Relaxed structures: Ca3V2O8

In Ca3V2O8, one Ca atom in 12 (site 1 of 2) was replaced by Fe, Pd or Ir. All runs used one cell of 52 atoms, in which the atoms and the lattice relaxed.

Fe substituting for Ca (site 1 of 2) in Ca3V2O8 (C2/m), 1 in 12, spin-polarized, relaxed in HSE06 (doubtful: the cell's symmetry or starting geometry may have kept it from a lower structure):
{"group": "C2/m", "cell": {"a": 13.219, "b": 11.037, "c": 10.075, "beta": 112.67}, "sites": [["Ca", "2b", 0, 0.5, 0], ["Ca", "4h", 0, 0.2367, 0.5], ["Ca", "4i", 0.2017, 0, 0.831], ["Ca", "4i", 0.2178, 0.5, 0.8362], ["Ca", "8j", 0.2106, 0.2632, 0.3322], ["Fe", "2a", 0, 0, 0], ["O", "4i", 0.0329, 0, 0.6611], ["O", "4i", 0.0376, 0.5, 0.7013], ["O", "4i", 0.1376, 0, 0.2393], ["O", "4i", 0.1645, 0.5, 0.2696], ["O", "8j", 0.0347, 0.2755, 0.1798], ["O", "8j", 0.1226, 0.1181, 0.9838], ["O", "8j", 0.1352, 0.3723, 0.4903], ["O", "8j", 0.1487, 0.131, 0.4789], ["O", "8j", 0.1508, 0.2387, 0.7583], ["O", "8j", 0.1555, 0.3772, 0.9932], ["V", "4i", 0.0973, 0.5, 0.3878], ["V", "4i", 0.1017, 0, 0.3849], ["V", "8j", 0.0989, 0.2524, 0.8905]]}

Fe substituting for Ca (site 1 of 2) in Ca3V2O8 (C2/m), 1 in 12, spin-polarized, relaxed in PBEsol (doubtful: the cell's symmetry or starting geometry may have kept it from a lower structure):
{"group": "C2/m", "cell": {"a": 13.11, "b": 10.97, "c": 9.986, "beta": 112.54}, "sites": [["Ca", "2b", 0, 0.5, 0], ["Ca", "4h", 0, 0.2303, 0.5], ["Ca", "4i", 0.1979, 0, 0.8308], ["Ca", "4i", 0.221, 0.5, 0.8377], ["Ca", "8j", 0.2107, 0.2692, 0.3309], ["Fe", "2a", 0, 0, 0], ["O", "4i", 0.0345, 0, 0.6512], ["O", "4i", 0.0406, 0.5, 0.7108], ["O", "4i", 0.1266, 0, 0.2259], ["O", "4i", 0.1707, 0.5, 0.2746], ["O", "8j", 0.0366, 0.2863, 0.1721], ["O", "8j", 0.1176, 0.1166, 0.9821], ["O", "8j", 0.1324, 0.3711, 0.4919], ["O", "8j", 0.1471, 0.2363, 0.7539], ["O", "8j", 0.1514, 0.1333, 0.4738], ["O", "8j", 0.1628, 0.3779, 0.9974], ["V", "4i", 0.0957, 0.5, 0.3872], ["V", "4i", 0.1007, 0, 0.3819], ["V", "8j", 0.0983, 0.2548, 0.8917]]}

Fe substituting for Ca (site 1 of 2) in Ca3V2O8 (C2/m), 1 in 12, spin-polarized, relaxed in r2SCAN (doubtful: the cell's symmetry or starting geometry may have kept it from a lower structure):
{"group": "C2/m", "cell": {"a": 13.276, "b": 11.01, "c": 9.962, "beta": 113.03}, "sites": [["Ca", "2b", 0, 0.5, 0], ["Ca", "4h", 0, 0.2352, 0.5], ["Ca", "4i", 0.1999, 0, 0.8299], ["Ca", "4i", 0.2175, 0.5, 0.8324], ["Ca", "8j", 0.2105, 0.2642, 0.3296], ["Fe", "2a", 0, 0, 0], ["O", "4i", 0.0336, 0, 0.656], ["O", "4i", 0.037, 0.5, 0.7024], ["O", "4i", 0.1321, 0, 0.2332], ["O", "4i", 0.1673, 0.5, 0.2723], ["O", "8j", 0.0351, 0.2821, 0.1756], ["O", "8j", 0.1211, 0.1175, 0.9859], ["O", "8j", 0.1375, 0.3718, 0.4966], ["O", "8j", 0.1484, 0.2382, 0.7561], ["O", "8j", 0.1498, 0.1326, 0.4789], ["O", "8j", 0.1601, 0.378, 0.9975], ["V", "4i", 0.0989, 0.5, 0.3908], ["V", "4i", 0.1012, 0, 0.3853], ["V", "8j", 0.0989, 0.2538, 0.8927]]}

Pd substituting for Ca (site 1 of 2) in Ca3V2O8 (C2/m), 1 in 12, spin-polarized, relaxed in HSE06 (doubtful: the cell's symmetry or starting geometry may have kept it from a lower structure):
{"group": "C2/m", "cell": {"a": 13.346, "b": 11.044, "c": 10.031, "beta": 113.39}, "sites": [["Ca", "2b", 0, 0.5, 0], ["Ca", "4h", 0, 0.2421, 0.5], ["Ca", "4i", 0.2051, 0, 0.8309], ["Ca", "4i", 0.2155, 0.5, 0.8321], ["Ca", "8j", 0.2101, 0.2593, 0.3313], ["O", "4i", 0.0341, 0, 0.6652], ["O", "4i", 0.0351, 0.5, 0.693], ["O", "4i", 0.1379, 0, 0.2408], ["O", "4i", 0.1603, 0.5, 0.2662], ["O", "8j", 0.0333, 0.2697, 0.1842], ["O", "8j", 0.1312, 0.1189, 0.986], ["O", "8j", 0.1403, 0.3723, 0.494], ["O", "8j", 0.1468, 0.1303, 0.4822], ["O", "8j", 0.1521, 0.3782, 0.9934], ["O", "8j", 0.1525, 0.2437, 0.7582], ["Pd", "2a", 0, 0, 0], ["V", "4i", 0.1, 0.5, 0.3906], ["V", "4i", 0.1, 0, 0.3858], ["V", "8j", 0.1004, 0.2523, 0.8899]]}

Pd substituting for Ca (site 1 of 2) in Ca3V2O8 (C2/m), 1 in 12, spin-polarized, relaxed in PBEsol (doubtful: the cell's symmetry or starting geometry may have kept it from a lower structure):
{"group": "C2/m", "cell": {"a": 13.315, "b": 10.966, "c": 9.905, "beta": 113.48}, "sites": [["Ca", "2b", 0, 0.5, 0], ["Ca", "4h", 0, 0.2389, 0.5], ["Ca", "4i", 0.2026, 0, 0.8297], ["Ca", "4i", 0.2157, 0.5, 0.8307], ["Ca", "8j", 0.21, 0.2614, 0.3294], ["O", "4i", 0.0348, 0, 0.6589], ["O", "4i", 0.036, 0.5, 0.6972], ["O", "4i", 0.1337, 0, 0.2345], ["O", "4i", 0.1642, 0.5, 0.2684], ["O", "8j", 0.0347, 0.2764, 0.1794], ["O", "8j", 0.1304, 0.1177, 0.989], ["O", "8j", 0.1409, 0.3712, 0.4986], ["O", "8j", 0.1491, 0.1325, 0.4823], ["O", "8j", 0.1503, 0.2416, 0.7554], ["O", "8j", 0.157, 0.3797, 0.9977], ["Pd", "2a", 0, 0, 0], ["V", "4i", 0.1003, 0, 0.3862], ["V", "4i", 0.1006, 0.5, 0.392], ["V", "8j", 0.1004, 0.2536, 0.892]]}

Pd substituting for Ca (site 1 of 2) in Ca3V2O8 (C2/m), 1 in 12, spin-polarized, relaxed in r2SCAN (doubtful: the cell's symmetry or starting geometry may have kept it from a lower structure):
{"group": "C2/m", "cell": {"a": 13.469, "b": 11.01, "c": 9.884, "beta": 113.87}, "sites": [["Ca", "2b", 0, 0.5, 0], ["Ca", "4h", 0, 0.2427, 0.5], ["Ca", "4i", 0.2039, 0, 0.8283], ["Ca", "4i", 0.2135, 0.5, 0.8263], ["Ca", "8j", 0.2092, 0.2583, 0.3273], ["O", "4i", 0.0336, 0.5, 0.691], ["O", "4i", 0.0337, 0, 0.6627], ["O", "4i", 0.1369, 0, 0.24], ["O", "4i", 0.161, 0.5, 0.2667], ["O", "8j", 0.033, 0.273, 0.182], ["O", "8j", 0.133, 0.1186, 0.9916], ["O", "8j", 0.144, 0.3719, 0.5014], ["O", "8j", 0.1482, 0.1317, 0.4864], ["O", "8j", 0.1513, 0.2435, 0.7574], ["O", "8j", 0.1551, 0.3794, 0.9984], ["Pd", "2a", 0, 0, 0], ["V", "4i", 0.1006, 0, 0.3889], ["V", "4i", 0.1022, 0.5, 0.3944], ["V", "8j", 0.1012, 0.2529, 0.8929]]}

Ir substituting for Ca (site 1 of 2) in Ca3V2O8 (C2/m), 1 in 12, spin-polarized, relaxed in HSE06 (doubtful: the cell's symmetry or starting geometry may have kept it from a lower structure):
{"group": "C2/m", "cell": {"a": 13.144, "b": 11.013, "c": 10.191, "beta": 111.97}, "sites": [["Ca", "2b", 0, 0.5, 0], ["Ca", "4h", 0, 0.2395, 0.5], ["Ca", "4i", 0.1998, 0, 0.8259], ["Ca", "4i", 0.2175, 0.5, 0.8426], ["Ca", "8j", 0.211, 0.2558, 0.3336], ["Ir", "2a", 0, 0, 0], ["O", "4i", 0.028, 0, 0.6652], ["O", "4i", 0.0394, 0.5, 0.7036], ["O", "4i", 0.1604, 0, 0.266], ["O", "4i", 0.1626, 0.5, 0.2643], ["O", "8j", 0.0353, 0.2752, 0.18], ["O", "8j", 0.1197, 0.1154, 0.9859], ["O", "8j", 0.133, 0.3717, 0.4826], ["O", "8j", 0.1498, 0.1315, 0.4891], ["O", "8j", 0.1523, 0.2361, 0.7624], ["O", "8j", 0.1547, 0.3757, 0.9918], ["V", "4i", 0.0957, 0.5, 0.3819], ["V", "4i", 0.1081, 0, 0.3954], ["V", "8j", 0.0975, 0.2508, 0.8911]]}

Ir substituting for Ca (site 1 of 2) in Ca3V2O8 (C2/m), 1 in 12, spin-polarized, relaxed in PBEsol (doubtful: the cell's symmetry or starting geometry may have kept it from a lower structure):
{"group": "C2/m", "cell": {"a": 13.066, "b": 11.01, "c": 9.978, "beta": 112.32}, "sites": [["Ca", "2b", 0, 0.5, 0], ["Ca", "4h", 0, 0.2244, 0.5], ["Ca", "4i", 0.1965, 0, 0.8287], ["Ca", "4i", 0.2219, 0.5, 0.8381], ["Ca", "8j", 0.2106, 0.2738, 0.3319], ["Ir", "2a", 0, 0, 0], ["O", "4i", 0.0355, 0, 0.6477], ["O", "4i", 0.0422, 0.5, 0.718], ["O", "4i", 0.118, 0, 0.215], ["O", "4i", 0.1725, 0.5, 0.2774], ["O", "8j", 0.0361, 0.2893, 0.1687], ["O", "8j", 0.116, 0.1151, 0.9822], ["O", "8j", 0.128, 0.3717, 0.4903], ["O", "8j", 0.1463, 0.2352, 0.7537], ["O", "8j", 0.1522, 0.1352, 0.4679], ["O", "8j", 0.1654, 0.377, 0.9982], ["V", "4i", 0.0933, 0.5, 0.3861], ["V", "4i", 0.1005, 0, 0.3796], ["V", "8j", 0.0981, 0.2555, 0.8923]]}

Ir substituting for Ca (site 1 of 2) in Ca3V2O8 (C2/m), 1 in 12, spin-polarized, relaxed in r2SCAN (doubtful: the cell's symmetry or starting geometry may have kept it from a lower structure):
{"group": "C2/m", "cell": {"a": 13.264, "b": 10.983, "c": 10.014, "beta": 112.58}, "sites": [["Ca", "2b", 0, 0.5, 0], ["Ca", "4h", 0, 0.239, 0.5], ["Ca", "4i", 0.1993, 0, 0.8246], ["Ca", "4i", 0.215, 0.5, 0.8365], ["Ca", "8j", 0.2103, 0.2558, 0.3297], ["Ir", "2a", 0, 0, 0], ["O", "4i", 0.0291, 0, 0.662], ["O", "4i", 0.0371, 0.5, 0.7017], ["O", "4i", 0.1549, 0, 0.2596], ["O", "4i", 0.1647, 0.5, 0.2666], ["O", "8j", 0.035, 0.2818, 0.1753], ["O", "8j", 0.1202, 0.1153, 0.9909], ["O", "8j", 0.1372, 0.3711, 0.4913], ["O", "8j", 0.1494, 0.237, 0.7599], ["O", "8j", 0.1508, 0.1329, 0.4908], ["O", "8j", 0.1598, 0.377, 0.9974], ["V", "4i", 0.0988, 0.5, 0.387], ["V", "4i", 0.1073, 0, 0.3962], ["V", "8j", 0.0981, 0.2523, 0.8944]]}
